Relaxed structures: Zr5Si3

In Zr5Si3, one Si atom in 12 was replaced by Li, Fe or Cu. All runs used one cell of 32 atoms, in which the atoms and the lattice relaxed.

Li substituting for Si in Zr5Si3 (P63/mcm), 1 in 12, relaxed in r2SCAN:
{"group": "Amm2", "cell": {"a": 11.186, "b": 13.842, "c": 8.004}, "sites": [["Li", "2a", 0, 0, 0.6001], ["Si", "2b", 0.5, 0, 0.6131], ["Si", "4c", 0.2429, 0, 0.3911], ["Si", "4d", 0, 0.1954, 0.1931], ["Si", "4e", 0.5, 0.194, 0.1949], ["Si", "8f", 0.2489, 0.1936, 0.8061], ["Zr", "2a", 0, 0, 0.2385], ["Zr", "2b", 0.5, 0, 0.2549], ["Zr", "4c", 0.2574, 0, 0.7531], ["Zr", "4d", 0, 0.126, 0.8753], ["Zr", "4e", 0.5, 0.128, 0.8739], ["Zr", "8f", 0.1261, 0.1675, 0.4985], ["Zr", "8f", 0.2525, 0.1269, 0.1276], ["Zr", "8f", 0.3754, 0.1662, 0.5004]]}

Li substituting for Si in Zr5Si3 (P63/mcm), 1 in 12, relaxed in PBEsol:
{"group": "Amm2", "cell": {"a": 11.048, "b": 13.732, "c": 7.938}, "sites": [["Li", "2b", 0.5, 0, 0.5991], ["Si", "2a", 0, 0, 0.6114], ["Si", "4c", 0.2563, 0, 0.3921], ["Si", "4d", 0, 0.1946, 0.1954], ["Si", "4e", 0.5, 0.1963, 0.194], ["Si", "8f", 0.2514, 0.1942, 0.8056], ["Zr", "2a", 0, 0, 0.2538], ["Zr", "2b", 0.5, 0, 0.2369], ["Zr", "4c", 0.2426, 0, 0.754], ["Zr", "4d", 0, 0.1274, 0.8742], ["Zr", "4e", 0.5, 0.1254, 0.8762], ["Zr", "8f", 0.125, 0.1663, 0.5004], ["Zr", "8f", 0.2479, 0.1264, 0.1272], ["Zr", "8f", 0.3742, 0.1673, 0.4986]]}

Li substituting for Si in Zr5Si3 (P63/mcm), 1 in 12, relaxed in HSE06:
{"group": "Amm2", "cell": {"a": 11.164, "b": 13.783, "c": 7.976}, "sites": [["Li", "2a", 0, 0, 0.6016], ["Si", "2b", 0.5, 0, 0.6126], ["Si", "4c", 0.2436, 0, 0.3911], ["Si", "4d", 0, 0.1955, 0.1933], ["Si", "4e", 0.5, 0.1943, 0.1952], ["Si", "8f", 0.2489, 0.1938, 0.8057], ["Zr", "2a", 0, 0, 0.2397], ["Zr", "2b", 0.5, 0, 0.2545], ["Zr", "4c", 0.2572, 0, 0.7534], ["Zr", "4d", 0, 0.1257, 0.8755], ["Zr", "4e", 0.5, 0.1278, 0.8741], ["Zr", "8f", 0.1262, 0.1672, 0.4983], ["Zr", "8f", 0.2528, 0.1266, 0.1272], ["Zr", "8f", 0.3757, 0.1662, 0.5004]]}

Fe substituting for Si in Zr5Si3 (P63/mcm), 1 in 12, spin-polarized, relaxed in r2SCAN:
{"group": "Amm2", "cell": {"a": 11.19, "b": 13.82, "c": 7.995}, "sites": [["Fe", "2a", 0, 0, 0.5957], ["Si", "2b", 0.5, 0, 0.6131], ["Si", "4c", 0.241, 0, 0.3922], ["Si", "4d", 0, 0.1948, 0.1938], ["Si", "4e", 0.5, 0.1943, 0.1946], ["Si", "8f", 0.2508, 0.1943, 0.8065], ["Zr", "2a", 0, 0, 0.247], ["Zr", "2b", 0.5, 0, 0.254], ["Zr", "4c", 0.2511, 0, 0.7485], ["Zr", "4d", 0, 0.1227, 0.8719], ["Zr", "4e", 0.5, 0.1275, 0.8741], ["Zr", "8f", 0.1253, 0.1671, 0.5008], ["Zr", "8f", 0.2531, 0.1259, 0.1276], ["Zr", "8f", 0.3753, 0.1656, 0.5]]}

Fe substituting for Si in Zr5Si3 (P63/mcm), 1 in 12, spin-polarized, relaxed in PBEsol:
{"group": "Amm2", "cell": {"a": 11.046, "b": 13.67, "c": 7.923}, "sites": [["Fe", "2a", 0, 0, 0.5903], ["Si", "2b", 0.5, 0, 0.6114], ["Si", "4c", 0.2421, 0, 0.3928], ["Si", "4d", 0, 0.1953, 0.1941], ["Si", "4e", 0.5, 0.1951, 0.195], ["Si", "8f", 0.2497, 0.1953, 0.8067], ["Zr", "2a", 0, 0, 0.2464], ["Zr", "2b", 0.5, 0, 0.2518], ["Zr", "4c", 0.251, 0, 0.7485], ["Zr", "4d", 0, 0.121, 0.871], ["Zr", "4e", 0.5, 0.1268, 0.8747], ["Zr", "8f", 0.1243, 0.1644, 0.5032], ["Zr", "8f", 0.2523, 0.125, 0.1272], ["Zr", "8f", 0.3744, 0.1653, 0.4999]]}

Fe substituting for Si in Zr5Si3 (P63/mcm), 1 in 12, spin-polarized, relaxed in HSE06:
{"group": "Amm2", "cell": {"a": 11.176, "b": 13.785, "c": 7.972}, "sites": [["Fe", "2b", 0.5, 0, 0.5929], ["Si", "2a", 0, 0, 0.6132], ["Si", "4c", 0.2589, 0, 0.3919], ["Si", "4d", 0, 0.1944, 0.195], ["Si", "4e", 0.5, 0.1952, 0.1943], ["Si", "8f", 0.2492, 0.1944, 0.8062], ["Zr", "2a", 0, 0, 0.2548], ["Zr", "2b", 0.5, 0, 0.2422], ["Zr", "4c", 0.2463, 0, 0.7504], ["Zr", "4d", 0, 0.1277, 0.8742], ["Zr", "4e", 0.5, 0.1233, 0.8735], ["Zr", "8f", 0.1243, 0.1656, 0.5003], ["Zr", "8f", 0.2465, 0.1262, 0.1276], ["Zr", "8f", 0.3746, 0.1673, 0.5005]]}

Cu substituting for Si in Zr5Si3 (P63/mcm), 1 in 12, relaxed in r2SCAN:
{"group": "Amm2", "cell": {"a": 11.181, "b": 13.806, "c": 7.998}, "sites": [["Cu", "2a", 0, 0, 0.6115], ["Si", "2b", 0.5, 0, 0.6116], ["Si", "4c", 0.248, 0, 0.3889], ["Si", "4d", 0, 0.1948, 0.1939], ["Si", "4e", 0.5, 0.1942, 0.1941], ["Si", "8f", 0.2488, 0.194, 0.8058], ["Zr", "2a", 0, 0, 0.2488], ["Zr", "2b", 0.5, 0, 0.2534], ["Zr", "4c", 0.2521, 0, 0.7485], ["Zr", "4d", 0, 0.1251, 0.8744], ["Zr", "4e", 0.5, 0.1274, 0.8733], ["Zr", "8f", 0.1252, 0.1653, 0.4998], ["Zr", "8f", 0.2519, 0.1262, 0.1267], ["Zr", "8f", 0.3752, 0.1666, 0.4998]]}

Cu substituting for Si in Zr5Si3 (P63/mcm), 1 in 12, relaxed in PBEsol:
{"group": "Amm2", "cell": {"a": 11.049, "b": 13.695, "c": 7.932}, "sites": [["Cu", "2a", 0, 0, 0.6109], ["Si", "2b", 0.5, 0, 0.6102], ["Si", "4c", 0.2483, 0, 0.3897], ["Si", "4d", 0, 0.1957, 0.1945], ["Si", "4e", 0.5, 0.1948, 0.1947], ["Si", "8f", 0.2484, 0.1946, 0.8053], ["Zr", "2a", 0, 0, 0.2471], ["Zr", "2b", 0.5, 0, 0.2524], ["Zr", "4c", 0.2522, 0, 0.7493], ["Zr", "4d", 0, 0.1247, 0.8754], ["Zr", "4e", 0.5, 0.1269, 0.8737], ["Zr", "8f", 0.1249, 0.1651, 0.4999], ["Zr", "8f", 0.2515, 0.1258, 0.1262], ["Zr", "8f", 0.3748, 0.1667, 0.4998]]}

Cu substituting for Si in Zr5Si3 (P63/mcm), 1 in 12, relaxed in HSE06:
{"group": "Amm2", "cell": {"a": 11.154, "b": 13.758, "c": 7.972}, "sites": [["Cu", "2b", 0.5, 0, 0.6112], ["Si", "2a", 0, 0, 0.6113], ["Si", "4c", 0.2519, 0, 0.3891], ["Si", "4d", 0, 0.1944, 0.1945], ["Si", "4e", 0.5, 0.195, 0.1941], ["Si", "8f", 0.2513, 0.1942, 0.8055], ["Zr", "2a", 0, 0, 0.2532], ["Zr", "2b", 0.5, 0, 0.2473], ["Zr", "4c", 0.2469, 0, 0.7495], ["Zr", "4d", 0, 0.1274, 0.8735], ["Zr", "4e", 0.5, 0.1253, 0.875], ["Zr", "8f", 0.1245, 0.1666, 0.4999], ["Zr", "8f", 0.2477, 0.1262, 0.1266], ["Zr", "8f", 0.3744, 0.1654, 0.4995]]}
